Relaxed structures: Mo2SSe3

A uniaxial stress strained a sheet of Mo2SSe3 along a shortest lattice vector. Positive strain is tensile. The atoms and the rest of the lattice relaxed, so that the only stress is the imposed one.

A sheet of Mo2SSe3, -3% uniaxial strain along a shortest lattice vector, relaxed in PBEsol (GPAW):
6
Lattice="0 -5.6322 0 3.1373 0 0 0 0 16.3916" pbc="T T F"
Se 1.569 -4.7 6.488
S 0 -1.881 6.656
Mo 0 -3.73 8.18
Mo 1.569 -0.946 8.182
Se 1.569 -4.699 9.862
Se 0 -1.88 9.894

A sheet of Mo2SSe3, -3% uniaxial strain along a shortest lattice vector, relaxed in PBE (CP2K):
6
Lattice="0 -5.748 0 3.1995 0 0 0 0 16.3916" pbc="T T F"
Se 1.6 -4.797 6.473
S 0 -1.919 6.652
Mo 0 -3.804 8.178
Mo 1.6 -0.968 8.182
Se 1.6 -4.795 9.87
Se 0 -1.919 9.908

A sheet of Mo2SSe3, -1.5% uniaxial strain along a shortest lattice vector, relaxed in PBEsol (GPAW):
6
Lattice="0 -5.6154 0 3.1858 0 0 0 0 16.3916" pbc="T T F"
Se 1.593 -4.684 6.495
S 0 -1.873 6.663
Mo 0 -3.723 8.18
Mo 1.593 -0.948 8.182
Se 1.593 -4.683 9.854
Se 0 -1.872 9.887

A sheet of Mo2SSe3, -1.5% uniaxial strain along a shortest lattice vector, relaxed in PBE (CP2K):
6
Lattice="0 -5.7292 0 3.249 0 0 0 0 16.3916" pbc="T T F"
Se 1.624 -4.779 6.479
S 0 -1.91 6.658
Mo 0 -3.796 8.178
Mo 1.624 -0.969 8.182
Se 1.624 -4.777 9.863
Se 0 -1.91 9.902

A sheet of Mo2SSe3, +1.5% uniaxial strain along a shortest lattice vector, relaxed in PBEsol (GPAW):
6
Lattice="0 -5.5787 0 3.2828 0 0 0 0 16.3916" pbc="T T F"
Se 1.641 -4.649 6.509
S 0 -1.855 6.677
Mo 0 -3.707 8.18
Mo 1.641 -0.951 8.182
Se 1.641 -4.648 9.84
Se 0 -1.855 9.874

A sheet of Mo2SSe3, +1.5% uniaxial strain along a shortest lattice vector, relaxed in PBE (CP2K):
6
Lattice="0 -5.6886 0 3.3479 0 0 0 0 16.3916" pbc="T T F"
Se 1.674 -4.741 6.492
S 0 -1.892 6.671
Mo 0 -3.777 8.178
Mo 1.674 -0.972 8.182
Se 1.674 -4.74 9.85
Se 0 -1.892 9.889

A sheet of Mo2SSe3, +3% uniaxial strain along a shortest lattice vector, relaxed in PBEsol (GPAW):
6
Lattice="0 -5.5585 0 3.3314 0 0 0 0 16.3916" pbc="T T F"
Se 1.666 -4.629 6.515
S 0 -1.846 6.684
Mo 0 -3.698 8.18
Mo 1.666 -0.953 8.182
Se 1.666 -4.629 9.833
Se 0 -1.846 9.867

A sheet of Mo2SSe3, +3% uniaxial strain along a shortest lattice vector, relaxed in PBE (CP2K):
6
Lattice="0 -5.6665 0 3.3974 0 0 0 0 16.3916" pbc="T T F"
Se 1.699 -4.72 6.498
S 0 -1.882 6.678
Mo 0 -3.767 8.178
Mo 1.699 -0.973 8.182
Se 1.699 -4.719 9.843
Se 0 -1.883 9.883

A sheet of Mo2SSe3, +3% uniaxial strain along a shortest lattice vector, other dimensions held, relaxed in PBEsol (GPAW):
6
Lattice="0 -5.5976 0 3.3314 0 0 0 0 16.3916" pbc="T T F"
Se 1.666 -4.663 6.519
S 0 -1.86 6.688
Mo 0 -3.722 8.18
Mo 1.666 -0.958 8.182
Se 1.666 -4.663 9.829
Se 0 -1.86 9.864

A sheet of Mo2SSe3, +3% uniaxial strain along a shortest lattice vector, other dimensions held, relaxed in PBE (CP2K):
6
Lattice="0 -5.7097 0 3.3974 0 0 0 0 16.3916" pbc="T T F"
Se 1.699 -4.757 6.502
S 0 -1.898 6.681
Mo 0 -3.793 8.178
Mo 1.699 -0.979 8.182
Se 1.699 -4.756 9.838
Se 0 -1.898 9.88
